Computed properties of IrTl2PO8 (Cmmm)

IrTl2PO8 was built from IrIn2BiO8 (Cmmm) by replacing In by Tl, then replacing Bi by P.

The geometry is from r2SCAN (VASP, 520 eV cutoff) under symmetry constraints. Values from PBEsol (VASP) and the machine-learned potential MACE-MPA-0 follow a separate relaxation.

Computing times, on virtual CPUs of a shared Intel Xeon server
Method | k-points | One run
r2SCAN (VASP) | 6×6×5 | not given
r2SCAN (GPAW) | 6×6×5 | 6.5 min on 8 CPUs
PBEsol (VASP) | 6×6×5 | not given
r2SCAN+SOC (VASP) | 6×6×5 | not given
LAK (VASP) | 6×6×5 | not given
SCAN+rVV10 (VASP) | 6×6×5 | not given
HSE06 (VASP) | 4×4×3 | not given
MACE-MPA-0 | n/a | under 1 s on 1 CPU
One run is the wall time to compute the 12-atom cell from scratch, at fixed geometry with those k-points, plus any analysis of its bands, orbitals and charges, which differs between methods.

r2SCAN tends to overstate a metal's moments. r2SCAN often misses the gap of magnetic compounds like this one. The formation energy's elemental references include orthorhombic P. The density of states is a broadened average over interpolated bands, and can be 20% or more from the value at the Fermi level itself. The spins were started parallel, and another order may lie lower. A review of the runs doubts the spin moment per atom from HSE06 (VASP), as the run may have ended in a false, metastable or unconverged electronic or spin state.

data_IrTl2PO8
_symmetry_space_group_name_H-M 'Cmmm'
_symmetry_Int_Tables_number 65
_cell_length_a 6.689
_cell_length_b 6.959
_cell_length_c 6.063
_cell_angle_alpha 90
_cell_angle_beta 90
_cell_angle_gamma 90
loop_
_atom_site_label
_atom_site_fract_x
_atom_site_fract_y
_atom_site_fract_z
O1 0.2541 0 0
O2 0.2829 0 0.5
O3 0 0.1633 0.2192
Tl1 0 0.5 0.2386
Ir1 0 0 0.5
P1 0 0 0

Method | Formation energy (eV/atom) | Spin moment per atom (μB) | Volume per atom (Å³) | Density of states within 0.4 eV of E_F (states/eV per atom)
r2SCAN | −1.040 | 0.13 | 11.76 | 0.16
PBEsol | −1.007 | 0.10 | 11.78 | 0.27
MACE-MPA-0 | −1.054 | n/a | 12.45 | n/a

It has no band gap in r2SCAN, and the states at the Fermi level are mainly O p and Ir d.

At 0 K, MACE-MPA-0 finds it unstable, with imaginary vibration at the zone centre (down to 39i cm⁻¹).